Relaxed structures: NiAu2Zn

In NiAu2Zn, every Ni atom was replaced by Cu, Pd or Pt. Each began in the structure of NiAu2Zn, and the atoms and the lattice relaxed within its symmetry.

NiAu2Zn (I-4m2), relaxed in PBEsol (our DFT code):
{"group": "I-4m2", "cell": {"a": 3.845, "c": 7.821}, "sites": [["Au", "2b", 0, 0, 0.5], ["Au", "2d", 0, 0.5, 0.75], ["Ni", "2a", 0, 0, 0], ["Zn", "2c", 0, 0.5, 0.25]]}

NiAu2Zn (I-4m2), relaxed in BEEF-vdW (VASP):
{"group": "I-4m2", "cell": {"a": 3.948, "c": 8.041}, "sites": [["Au", "2b", 0, 0, 0.5], ["Au", "2d", 0, 0.5, 0.75], ["Ni", "2a", 0, 0, 0], ["Zn", "2c", 0, 0.5, 0.25]]}

NiAu2Zn (I-4m2), relaxed in r2SCAN+rVV10 (VASP):
{"group": "I-4m2", "cell": {"a": 3.859, "c": 7.859}, "sites": [["Au", "2b", 0, 0, 0.5], ["Au", "2d", 0, 0.5, 0.75], ["Ni", "2a", 0, 0, 0], ["Zn", "2c", 0, 0.5, 0.25]]}

NiAu2Zn (I-4m2), relaxed in HSE06 (our DFT code):
{"group": "I-4m2", "cell": {"a": 3.897, "c": 7.842}, "sites": [["Au", "2b", 0, 0, 0.5], ["Au", "2d", 0, 0.5, 0.75], ["Ni", "2a", 0, 0, 0], ["Zn", "2c", 0, 0.5, 0.25]]}

NiAu2Zn (I-4m2), relaxed in HSEsol (our DFT code):
{"group": "I-4m2", "cell": {"a": 3.848, "c": 7.77}, "sites": [["Au", "2b", 0, 0, 0.5], ["Au", "2d", 0, 0.5, 0.75], ["Ni", "2a", 0, 0, 0], ["Zn", "2c", 0, 0.5, 0.25]]}

CuAu2Zn (I-4m2), relaxed in PBEsol (our DFT code):
{"group": "I-4m2", "cell": {"a": 3.804, "c": 8.196}, "sites": [["Au", "2b", 0, 0, 0.5], ["Au", "2d", 0, 0.5, 0.75], ["Cu", "2a", 0, 0, 0], ["Zn", "2c", 0, 0.5, 0.25]]}

CuAu2Zn (I-4m2), relaxed in r2SCAN+rVV10 (VASP):
{"group": "I-4m2", "cell": {"a": 3.817, "c": 8.243}, "sites": [["Au", "2b", 0, 0, 0.5], ["Au", "2d", 0, 0.5, 0.75], ["Cu", "2a", 0, 0, 0], ["Zn", "2c", 0, 0.5, 0.25]]}

CuAu2Zn (I-4m2), relaxed in HSE06 (our DFT code):
{"group": "I-4m2", "cell": {"a": 3.864, "c": 8.268}, "sites": [["Au", "2b", 0, 0, 0.5], ["Au", "2d", 0, 0.5, 0.75], ["Cu", "2a", 0, 0, 0], ["Zn", "2c", 0, 0.5, 0.25]]}

CuAu2Zn (I-4m2), relaxed in HSEsol (our DFT code):
{"group": "I-4m2", "cell": {"a": 3.813, "c": 8.187}, "sites": [["Au", "2b", 0, 0, 0.5], ["Au", "2d", 0, 0.5, 0.75], ["Cu", "2a", 0, 0, 0], ["Zn", "2c", 0, 0.5, 0.25]]}

PdAu2Zn (I-4m2), relaxed in PBEsol (our DFT code):
{"group": "I-4m2", "cell": {"a": 3.989, "c": 7.793}, "sites": [["Au", "2b", 0, 0, 0.5], ["Au", "2d", 0, 0.5, 0.75], ["Pd", "2a", 0, 0, 0], ["Zn", "2c", 0, 0.5, 0.25]]}

PdAu2Zn (I-4m2), relaxed in BEEF-vdW (VASP):
{"group": "I-4m2", "cell": {"a": 4.098, "c": 8.037}, "sites": [["Au", "2b", 0, 0, 0.5], ["Au", "2d", 0, 0.5, 0.75], ["Pd", "2a", 0, 0, 0], ["Zn", "2c", 0, 0.5, 0.25]]}

PdAu2Zn (I-4m2), relaxed in r2SCAN+rVV10 (VASP):
{"group": "I-4m2", "cell": {"a": 4.007, "c": 7.841}, "sites": [["Au", "2b", 0, 0, 0.5], ["Au", "2d", 0, 0.5, 0.75], ["Pd", "2a", 0, 0, 0], ["Zn", "2c", 0, 0.5, 0.25]]}

PdAu2Zn (I-4m2), relaxed in HSE06 (our DFT code):
{"group": "I-4m2", "cell": {"a": 4.029, "c": 7.888}, "sites": [["Au", "2b", 0, 0, 0.5], ["Au", "2d", 0, 0.5, 0.75], ["Pd", "2a", 0, 0, 0], ["Zn", "2c", 0, 0.5, 0.25]]}

PdAu2Zn (I-4m2), relaxed in HSEsol (our DFT code):
{"group": "I-4m2", "cell": {"a": 3.984, "c": 7.799}, "sites": [["Au", "2b", 0, 0, 0.5], ["Au", "2d", 0, 0.5, 0.75], ["Pd", "2a", 0, 0, 0], ["Zn", "2c", 0, 0.5, 0.25]]}

PtAu2Zn (I-4m2), relaxed in r2SCAN+rVV10 (VASP):
{"group": "I-4m2", "cell": {"a": 4.016, "c": 7.862}, "sites": [["Au", "2b", 0, 0, 0.5], ["Au", "2d", 0, 0.5, 0.75], ["Pt", "2a", 0, 0, 0], ["Zn", "2c", 0, 0.5, 0.25]]}

PtAu2Zn (I-4m2), relaxed in HSE06 (our DFT code):
{"group": "I-4m2", "cell": {"a": 4.031, "c": 7.902}, "sites": [["Au", "2b", 0, 0, 0.5], ["Au", "2d", 0, 0.5, 0.75], ["Pt", "2a", 0, 0, 0], ["Zn", "2c", 0, 0.5, 0.25]]}

PtAu2Zn (I-4m2), relaxed in HSEsol (our DFT code):
{"group": "I-4m2", "cell": {"a": 3.992, "c": 7.813}, "sites": [["Au", "2b", 0, 0, 0.5], ["Au", "2d", 0, 0.5, 0.75], ["Pt", "2a", 0, 0, 0], ["Zn", "2c", 0, 0.5, 0.25]]}

PdAu2Zn (I-4m2), held on the lattice of NiAu2Zn, relaxed in r2SCAN (our DFT code):
{"group": "I-4m2", "cell": {"a": 3.868, "c": 7.878}, "sites": [["Au", "2b", 0, 0, 0.5], ["Au", "2d", 0, 0.5, 0.75], ["Pd", "2a", 0, 0, 0], ["Zn", "2c", 0, 0.5, 0.25]]}

PdAu2Zn (I-4m2), held on the lattice of NiAu2Zn, relaxed in PBEsol (our DFT code):
{"group": "I-4m2", "cell": {"a": 3.845, "c": 7.821}, "sites": [["Au", "2b", 0, 0, 0.5], ["Au", "2d", 0, 0.5, 0.75], ["Pd", "2a", 0, 0, 0], ["Zn", "2c", 0, 0.5, 0.25]]}

PdAu2Zn (I-4m2), held on the lattice of NiAu2Zn, relaxed in r2SCAN+rVV10 (VASP):
{"group": "I-4m2", "cell": {"a": 3.859, "c": 7.858}, "sites": [["Au", "2b", 0, 0, 0.5], ["Au", "2d", 0, 0.5, 0.75], ["Pd", "2a", 0, 0, 0], ["Zn", "2c", 0, 0.5, 0.25]]}

PdAu2Zn (I-4m2), held on the lattice of NiAu2Zn, relaxed in HSE06 (our DFT code):
{"group": "I-4m2", "cell": {"a": 3.897, "c": 7.842}, "sites": [["Au", "2b", 0, 0, 0.5], ["Au", "2d", 0, 0.5, 0.75], ["Pd", "2a", 0, 0, 0], ["Zn", "2c", 0, 0.5, 0.25]]}

PdAu2Zn (I-4m2), held on the lattice of NiAu2Zn, relaxed in HSEsol (our DFT code):
{"group": "I-4m2", "cell": {"a": 3.848, "c": 7.769}, "sites": [["Au", "2b", 0, 0, 0.5], ["Au", "2d", 0, 0.5, 0.75], ["Pd", "2a", 0, 0, 0], ["Zn", "2c", 0, 0.5, 0.25]]}
